Orthorhombic Fe9Sn2Si from first principles

Fe9Sn2Si was built from Fe3Ge (Fm-3m) by replacing Ge by Sn, then replacing 33.3% of the Sn by Si in an ordered pattern.

PBEsol: plane-wave DFT (our DFT code), gave the structure
HSE12s: hybrid DFT (our DFT code), relaxed for itself
MACE-MPA-0: machine-learned potential, relaxed for itself

Computing times, on virtual CPUs of a shared AMD EPYC server
Method | k-points | One run
PBEsol (our DFT code) | 8×8×8 | 1.9 min on 2 CPUs
MVS (VASP) | 8×8×8 | not given
HSE12s (our DFT code) | 8×8×8 | 3.2 min on 16 CPUs
MACE-MPA-0 | n/a | under 1 s on 1 CPU
PBEsol+DMFT (w2dynamics) | 8×8×8 | not given
One run is the wall time to compute the 12-atom cell from scratch, at fixed geometry with those k-points, plus any analysis of its bands, orbitals and charges, which differs between methods. DMFT's k-points and times are for primitive cells, which can have fewer atoms, and one run covers its bands and all the iterations of its loop.

HSE12s tends to make a metal's bands too wide and its moments too large, so a GGA is often nearer to measurement. HSE12s is a refit of the screened hybrid HSE06, with more exact exchange of half the range. The density of states is a broadened average over interpolated bands, and can be 20% or more from the value at the Fermi level itself. Bulk Fe9Sn2Si was computed with parallel spins. At its relaxed geometry under PBEsol, one antiparallel start ends about 55 meV per magnetic atom higher, and no other order was tried. A review of the runs doubts the spin moment per atom, density of states and volume per atom from HSE12s (our DFT code), as this method may have relaxed the cell to another structure than the given one.

The crystal is orthorhombic, Immm (No. 71), with a = 4.056 Å, b = 5.921 Å, c = 12.159 Å. Its sites are Fe 4i (0, 0, 0.1701), 2c (0, 0, 1/2), 8l (0, 0.266, 0.3429), 4g (0, 0.222, 0); Si 2b (1/2, 0, 0); Sn 4j (0, 1/2, 0.1644).

Property | PBEsol | HSE12s | MACE-MPA-0
Formation energy (eV/atom) | −0.076 | n/a | −0.038
Spin moment per atom (μB) | 1.45 | 2.24 | n/a
Volume per atom (Å³) | 12.17 | n/a | 12.87
Bulk modulus (GPa) | 169 | n/a | 170
Density of states within 0.4 eV of E_F (states/eV per atom) | 0.86 | 0.34 | n/a

It has no band gap in PBEsol, and the states at the Fermi level are mainly Fe d. It has none in HSE12s either. r2SCAN in our DFT code has no result, as it relaxes the crystal to another structure. The hybrid HSE06 in our DFT code has no result, as it relaxes the crystal to another structure. Dynamical mean-field theory (PBEsol+DMFT in w2dynamics; U = 6.6 eV and J = 0.82 eV on Fe d) describes the paramagnet at 600 K. Such results depend on U and J. The paramagnet is a bad metal, in which d electrons of Fe scatter too strongly to form quasiparticles, so it has no mass enhancement. It has unscreened d moments of up to 2.4 μB.

At 0 K, PBEsol finds no imaginary vibration at the zone centre. Its PBEsol energy of mixing from Fe3Sn and Fe3Si in the Fm-3m structure is +15 meV/atom.